Relaxed structures: MoNiCu2

Films of MoNiCu2 with (110) faces were cut to different thicknesses. Each has the bulk's composition, and bare surfaces. The in-plane lattice was held at the bulk's, and all atoms relaxed.

The (110) surface of MoNiCu2 (P4mm), 3.7 Å film, relaxed in r2SCAN:
8
Lattice="7.26 0 0 0 3.6676 0 0 0 14.8276" pbc="T T F"
Cu 3.514 1.834 6.509
Ni 1.865 0 6.587
Cu 5.205 0 6.582
Mo 0.023 1.834 6.601
Mo 0.023 0 8.227
Ni 1.865 1.834 8.241
Cu 5.205 1.834 8.246
Cu 3.514 0 8.319

The (110) surface of MoNiCu2 (P4mm), 3.7 Å film, relaxed in PBEsol:
8
Lattice="7.2207 0 0 0 3.6549 0 0 0 14.8276" pbc="T T F"
Cu 3.5 1.827 6.517
Ni 1.842 0 6.588
Cu 5.192 0 6.577
Mo 0.015 1.827 6.599
Mo 0.015 0 8.229
Ni 1.842 1.827 8.239
Cu 3.5 0 8.311
Cu 5.192 1.827 8.25

The (110) surface of MoNiCu2 (P4mm), 3.7 Å film, relaxed in r2SCAN+rVV10:
8
Lattice="7.2285 0 0 0 3.6569 0 0 0 14.8276" pbc="T T F"
Cu 3.5 1.828 6.508
Ni 1.857 0 6.584
Cu 5.182 0 6.579
Mo 0.022 1.828 6.598
Mo 0.022 0 8.23
Ni 1.857 1.828 8.243
Cu 5.182 1.828 8.249
Cu 3.5 0 8.32

The (110) surface of MoNiCu2 (P4mm), 5.5 Å film, relaxed in r2SCAN:
12
Lattice="7.26 0 0 0 3.6676 0 0 0 16.6552" pbc="T T F"
Mo 0.141 1.834 6.548
Cu 3.498 1.834 6.535
Ni 1.795 0 6.557
Cu 5.234 0 6.552
Cu 3.51 0 8.328
Mo 7.194 0 8.328
Ni 1.805 1.834 8.328
Cu 5.235 1.834 8.328
Ni 1.795 0 10.098
Cu 5.234 0 10.103
Mo 0.141 1.834 10.107
Cu 3.498 1.834 10.12

The (110) surface of MoNiCu2 (P4mm), 5.5 Å film, relaxed in PBEsol:
12
Lattice="7.2207 0 0 0 3.6549 0 0 0 16.6552" pbc="T T F"
Cu 3.484 1.827 6.541
Ni 1.783 0 6.565
Cu 5.217 0 6.552
Mo 0.119 1.827 6.556
Cu 3.498 0 8.328
Mo 7.154 0 8.328
Ni 1.793 1.827 8.328
Cu 5.218 1.827 8.328
Ni 1.783 0 10.09
Cu 5.217 0 10.103
Mo 0.119 1.827 10.1
Cu 3.484 1.827 10.115

The (110) surface of MoNiCu2 (P4mm), 5.5 Å film, relaxed in r2SCAN+rVV10:
12
Lattice="7.2285 0 0 0 3.6569 0 0 0 16.6552" pbc="T T F"
Mo 0.136 1.828 6.543
Cu 3.485 1.828 6.536
Ni 1.791 0 6.559
Cu 5.21 0 6.551
Cu 3.497 0 8.328
Mo 7.161 0 8.328
Ni 1.796 1.828 8.328
Cu 5.212 1.828 8.328
Ni 1.791 0 10.096
Cu 5.21 0 10.105
Mo 0.136 1.828 10.112
Cu 3.485 1.828 10.119

The (110) surface of MoNiCu2 (P4mm), 7.3 Å film, relaxed in r2SCAN:
16
Lattice="7.26 0 0 0 3.6676 0 0 0 18.4828" pbc="T T F"
Cu 5.196 0 6.541
Mo 0.114 1.834 6.529
Ni 1.868 0 6.599
Cu 3.492 1.834 6.553
Mo 7.224 0 8.21
Cu 5.25 1.834 8.31
Cu 3.528 0 8.352
Ni 1.802 1.834 8.353
Ni 1.802 0 10.13
Cu 3.528 1.834 10.131
Cu 5.25 0 10.173
Mo 7.224 1.834 10.273
Cu 3.492 0 11.93
Ni 1.868 1.834 11.883
Cu 5.196 1.834 11.941
Mo 0.114 0 11.954

The (110) surface of MoNiCu2 (P4mm), 7.3 Å film, relaxed in PBEsol:
16
Lattice="7.2207 0 0 0 3.6549 0 0 0 18.4828" pbc="T T F"
Cu 5.182 0 6.544
Mo 0.095 1.827 6.54
Ni 1.85 0 6.606
Cu 3.478 1.827 6.561
Mo 7.183 0 8.222
Cu 5.229 1.827 8.315
Cu 3.513 0 8.352
Ni 1.789 1.827 8.355
Ni 1.789 0 10.128
Cu 3.513 1.827 10.131
Cu 5.229 0 10.168
Mo 7.183 1.827 10.261
Mo 0.095 0 11.943
Cu 3.478 0 11.922
Ni 1.85 1.827 11.877
Cu 5.182 1.827 11.939

The (110) surface of MoNiCu2 (P4mm), 7.3 Å film, relaxed in r2SCAN+rVV10:
16
Lattice="7.2285 0 0 0 3.6569 0 0 0 18.4828" pbc="T T F"
Cu 5.173 0 6.542
Mo 0.109 1.828 6.529
Ni 1.862 0 6.6
Cu 3.479 1.828 6.556
Mo 7.191 0 8.215
Cu 5.225 1.828 8.314
Cu 3.514 0 8.353
Ni 1.797 1.828 8.354
Ni 1.797 0 10.128
Cu 3.514 1.828 10.13
Cu 5.225 0 10.169
Mo 7.191 1.828 10.268
Cu 3.479 0 11.927
Ni 1.862 1.828 11.882
Cu 5.173 1.828 11.94
Mo 0.109 0 11.954

The (110) surface of MoNiCu2 (P4mm), 9.1 Å film, relaxed in r2SCAN:
20
Lattice="7.26 0 0 0 3.6676 0 0 0 20.3105" pbc="T T F"
Cu 5.21 0 6.548
Mo 0.165 1.834 6.535
Cu 3.484 1.834 6.55
Ni 1.855 0 6.576
Mo 7.216 0 8.235
Cu 3.52 0 8.345
Cu 5.24 1.834 8.297
Ni 1.809 1.834 8.368
Ni 1.805 0 10.155
Cu 5.244 0 10.155
Cu 3.531 1.834 10.155
Mo 7.239 1.834 10.155
Ni 1.809 1.834 11.942
Cu 3.52 0 11.966
Cu 5.24 1.834 12.013
Mo 7.216 0 12.076
Ni 1.855 0 13.734
Cu 5.21 0 13.762
Mo 0.165 1.834 13.775
Cu 3.484 1.834 13.761

The (110) surface of MoNiCu2 (P4mm), 9.1 Å film, relaxed in PBEsol:
20
Lattice="7.2207 0 0 0 3.6549 0 0 0 20.3105" pbc="T T F"
Ni 1.837 0 6.588
Cu 5.192 0 6.553
Mo 0.139 1.827 6.551
Cu 3.47 1.827 6.561
Mo 7.171 0 8.244
Cu 3.506 0 8.349
Cu 5.221 1.827 8.307
Ni 1.796 1.827 8.371
Ni 1.793 0 10.155
Cu 5.226 0 10.155
Cu 3.515 1.827 10.155
Mo 7.209 1.827 10.155
Ni 1.796 1.827 11.94
Cu 3.506 0 11.961
Cu 5.221 1.827 12.003
Mo 7.171 0 12.066
Ni 1.837 0 13.722
Cu 3.47 1.827 13.75
Cu 5.192 0 13.758
Mo 0.139 1.827 13.76

The (110) surface of MoNiCu2 (P4mm), 9.1 Å film, relaxed in r2SCAN+rVV10:
20
Lattice="7.2285 0 0 0 3.6569 0 0 0 20.3105" pbc="T T F"
Mo 0.157 1.828 6.535
Ni 1.849 0 6.581
Cu 5.187 0 6.551
Cu 3.472 1.828 6.554
Mo 7.183 0 8.24
Cu 3.506 0 8.349
Cu 5.215 1.828 8.304
Ni 1.805 1.828 8.37
Ni 1.801 0 10.155
Cu 5.219 0 10.155
Cu 3.516 1.828 10.155
Mo 7.207 1.828 10.155
Ni 1.805 1.828 11.941
Cu 3.506 0 11.961
Cu 5.215 1.828 12.006
Mo 7.183 0 12.071
Ni 1.849 0 13.729
Cu 5.187 0 13.759
Mo 0.157 1.828 13.775
Cu 3.472 1.828 13.756
